Relaxed structures: MoVS4

Biaxial strain was applied to MoVS4 in the (0001) plane. Positive strain is tensile. The atoms and the rest of the lattice relaxed, so that the only stress is the imposed one.

MoVS4 (P-6m2), -1.2% biaxial strain in the (0001) plane, spin-polarized, relaxed in PBE+D3(BJ):
{"group": "P-6m2", "cell": {"a": 3.107, "c": 11.865}, "sites": [["Mo", "1c", "1/3", "2/3", 0], ["S", "2g", 0, 0, 0.133], ["S", "2h", "1/3", "2/3", 0.3745], ["V", "1b", 0, 0, 0.5]]}

MoVS4 (P-6m2), -3.6% biaxial strain in the (0001) plane, spin-polarized, relaxed in PBE+D3(BJ):
{"group": "P-6m2", "cell": {"a": 3.032, "c": 11.988}, "sites": [["Mo", "1c", "1/3", "2/3", 0], ["S", "2g", 0, 0, 0.1341], ["S", "2h", "1/3", "2/3", 0.3739], ["V", "1b", 0, 0, 0.5]]}

MoVS4 (P-6m2), -3.6% biaxial strain in the (0001) plane, other dimensions held, spin-polarized, relaxed in PBE+D3(BJ):
{"group": "P-6m2", "cell": {"a": 3.032, "c": 11.816}, "sites": [["Mo", "1c", "1/3", "2/3", 0], ["S", "2g", 0, 0, 0.1358], ["S", "2h", "1/3", "2/3", 0.3724], ["V", "1b", 0, 0, 0.5]]}
